Relaxed structures: Mg3Ag2Ga9

The amount of Li in Mg3Ag2Ga9 was varied, by putting it in place of one Ag atom in cells of 42 and 28 atoms. In each cell the atoms and the lattice relaxed.

Mg3Ag2Ga9 (Immm), relaxed in PBEsol:
{"group": "Immm", "cell": {"a": 4.336, "b": 9.627, "c": 11.993}, "sites": [["Ag", "4h", 0, 0.1608, 0.5], ["Ga", "2d", 0, 0.5, 0], ["Ga", "8l", 0, 0.282, 0.1468], ["Ga", "8l", 0, 0.3704, 0.3539], ["Mg", "2a", 0, 0, 0], ["Mg", "4i", 0, 0, 0.2889]]}

Mg3Ag2Ga9 (Immm), relaxed in HSE06:
{"group": "Immm", "cell": {"a": 4.371, "b": 9.707, "c": 12.161}, "sites": [["Ag", "4h", 0, 0.1617, 0.5], ["Ga", "2d", 0, 0.5, 0], ["Ga", "8l", 0, 0.2816, 0.1473], ["Ga", "8l", 0, 0.3707, 0.3529], ["Mg", "2a", 0, 0, 0], ["Mg", "4i", 0, 0, 0.2892]]}

Li substituting for Ag in Mg3Ag2Ga9 (Immm), 16.7% Li, relaxed in r2SCAN:
{"group": "Imm2", "cell": {"a": 12.293, "b": 12.549, "c": 9.775}, "sites": [["Ag", "2b", 0, 0.5, 0.6763], ["Ag", "4d", 0, 0.169, 0.3233], ["Ag", "4d", 0, 0.1709, 0.6646], ["Ga", "2a", 0, 0, 0.4968], ["Ga", "4c", 0.1447, 0, 0.7125], ["Ga", "4c", 0.1458, 0, 0.2831], ["Ga", "4c", 0.1519, 0.5, 0.1293], ["Ga", "4c", 0.1543, 0.5, 0.8741], ["Ga", "4d", 0, 0.3414, 0.4937], ["Ga", "8e", 0.1458, 0.3327, 0.7155], ["Ga", "8e", 0.1477, 0.3373, 0.2896], ["Ga", "8e", 0.1485, 0.1664, 0.8734], ["Ga", "8e", 0.1551, 0.169, 0.1277], ["Li", "2b", 0, 0.5, 0.3168], ["Mg", "2a", 0, 0, 0.0057], ["Mg", "4c", 0.2029, 0.5, 0.5029], ["Mg", "4d", 0, 0.3361, 0.0116], ["Mg", "8e", 0.2027, 0.1654, 0.4974]]}

Li substituting for Ag in Mg3Ag2Ga9 (Immm), 16.7% Li, relaxed in PBEsol:
{"group": "Imm2", "cell": {"a": 12.067, "b": 12.825, "c": 9.656}, "sites": [["Ag", "2b", 0, 0.5, 0.6655], ["Ag", "4d", 0, 0.168, 0.3335], ["Ag", "4d", 0, 0.1701, 0.6569], ["Ga", "2a", 0, 0, 0.4979], ["Ga", "4c", 0.1451, 0.5, 0.1305], ["Ga", "4c", 0.1452, 0, 0.2817], ["Ga", "4c", 0.1453, 0, 0.7136], ["Ga", "4c", 0.1495, 0.5, 0.8715], ["Ga", "4d", 0, 0.3396, 0.4945], ["Ga", "8e", 0.1442, 0.3325, 0.7161], ["Ga", "8e", 0.1443, 0.1661, 0.8715], ["Ga", "8e", 0.1469, 0.3374, 0.2881], ["Ga", "8e", 0.1508, 0.1698, 0.1304], ["Li", "2b", 0, 0.5, 0.3305], ["Mg", "2a", 0, 0, 0.005], ["Mg", "4c", 0.21, 0.5, 0.5041], ["Mg", "4d", 0, 0.3349, 0.007], ["Mg", "8e", 0.2089, 0.1657, 0.4976]]}

Li substituting for Ag in Mg3Ag2Ga9 (Immm), 16.7% Li, relaxed in HSE06:
{"group": "Imm2", "cell": {"a": 12.317, "b": 12.755, "c": 9.804}, "sites": [["Ag", "2b", 0, 0.5, 0.6726], ["Ag", "4d", 0, 0.1686, 0.3282], ["Ag", "4d", 0, 0.1706, 0.6617], ["Ga", "2a", 0, 0, 0.4977], ["Ga", "4c", 0.1455, 0, 0.7133], ["Ga", "4c", 0.146, 0, 0.2829], ["Ga", "4c", 0.149, 0.5, 0.1296], ["Ga", "4c", 0.1524, 0.5, 0.8731], ["Ga", "4d", 0, 0.3412, 0.494], ["Ga", "8e", 0.1458, 0.3327, 0.7153], ["Ga", "8e", 0.1469, 0.1664, 0.8725], ["Ga", "8e", 0.1476, 0.3375, 0.2889], ["Ga", "8e", 0.1529, 0.1692, 0.1288], ["Li", "2b", 0, 0.5, 0.3216], ["Mg", "2a", 0, 0, 0.0054], ["Mg", "4c", 0.2054, 0.5, 0.5033], ["Mg", "4d", 0, 0.3355, 0.0087], ["Mg", "8e", 0.2053, 0.1656, 0.4978]]}

Li substituting for Ag in Mg3Ag2Ga9 (Immm), 25% Li, relaxed in r2SCAN:
28
Lattice="2.125 4.823 -6.0827 2.125 -4.823 -6.0827 -8.5233 0 -0.0082" pbc="T T T"
Ga 2.12 1.214 -10.417
Ga 2.111 -1.289 -10.271
Ga -2.133 -1.242 -10.336
Ga -2.14 1.25 -10.313
Mg -4.28 -0.026 -8.601
Mg 0.006 0.042 -8.629
Ga -2.117 -2.081 -7.862
Ga 2.175 2.05 -7.889
Ga 2.104 -2.087 -7.803
Ga -2.186 2.073 -7.838
Ag -4.267 -1.63 -6.089
Ag -0.006 -1.466 -6.085
Ga -6.3 0.073 -6.097
Ga -2.235 0.073 -6.081
Ag -0.006 1.631 -6.085
Li -4.267 1.727 -6.089
Mg -6.37 4.713 -6.09
Mg -2.165 4.713 -6.088
Ga -2.115 -2.087 -4.367
Ga -6.418 -2.081 -4.316
Ga -6.349 2.073 -4.339
Ga -2.186 2.05 -4.28
Mg -4.255 -0.026 -3.577
Mg -0.017 0.042 -3.54
Ga -2.122 -1.289 -1.899
Ga -6.394 1.25 -1.864
Ga -6.402 -1.242 -1.842
Ga -2.132 1.214 -1.753

Li substituting for Ag in Mg3Ag2Ga9 (Immm), 25% Li, relaxed in PBEsol:
28
Lattice="2.1344 4.8074 -6.0218 2.1344 -4.8074 -6.0218 -8.573 0 -0.0123" pbc="T T T"
Ga 2.128 1.215 -10.363
Ga -2.15 -1.243 -10.273
Ga 2.115 -1.293 -10.191
Ga -2.162 1.256 -10.248
Mg -0.003 0.04 -8.565
Mg -4.31 -0.032 -8.55
Ga -2.131 -2.07 -7.783
Ga 2.184 2.044 -7.823
Ga -2.201 2.072 -7.762
Ga 2.112 -2.085 -7.715
Ag -4.295 -1.577 -6.031
Ag -0.009 -1.431 -6.025
Ga -6.354 0.072 -6.041
Ga -2.237 0.072 -6.022
Ag -0.009 1.602 -6.025
Li -4.295 1.664 -6.031
Mg -6.411 4.702 -6.034
Mg -2.179 4.702 -6.028
Ga -6.46 -2.07 -4.279
Ga -2.129 -2.085 -4.335
Ga -6.39 2.072 -4.3
Ga -2.202 2.044 -4.227
Mg -4.281 -0.032 -3.512
Mg -0.014 0.04 -3.485
Ga -2.132 -1.293 -1.859
Ga -6.441 -1.243 -1.789
Ga -6.429 1.256 -1.814
Ga -2.146 1.215 -1.686

Li substituting for Ag in Mg3Ag2Ga9 (Immm), 25% Li, relaxed in HSE06:
28
Lattice="2.1434 4.8603 -6.0989 2.1434 -4.8603 -6.0989 -8.6105 0 -0.013" pbc="T T T"
Ga 2.136 1.23 -10.456
Ga -2.162 -1.253 -10.398
Ga -2.17 1.26 -10.364
Ga 2.128 -1.297 -10.315
Mg -0.004 0.036 -8.661
Mg -4.327 -0.029 -8.636
Ga -2.145 -2.095 -7.896
Ga -2.213 2.09 -7.861
Ga 2.192 2.071 -7.907
Ga 2.124 -2.103 -7.825
Ag -4.315 -1.625 -6.109
Ag -0.009 -1.472 -6.102
Ga -6.372 0.069 -6.117
Ga -2.257 0.069 -6.1
Ag -0.009 1.628 -6.102
Li -4.315 1.707 -6.109
Mg -6.449 4.763 -6.111
Mg -2.18 4.763 -6.106
Ga -2.142 -2.103 -4.379
Ga -6.416 2.09 -4.356
Ga -6.484 -2.095 -4.321
Ga -2.211 2.071 -4.298
Mg -4.302 -0.029 -3.581
Mg -0.014 0.036 -3.543
Ga -2.147 -1.297 -1.889
Ga -6.459 1.26 -1.853
Ga -6.467 -1.253 -1.819
Ga -2.155 1.23 -1.748
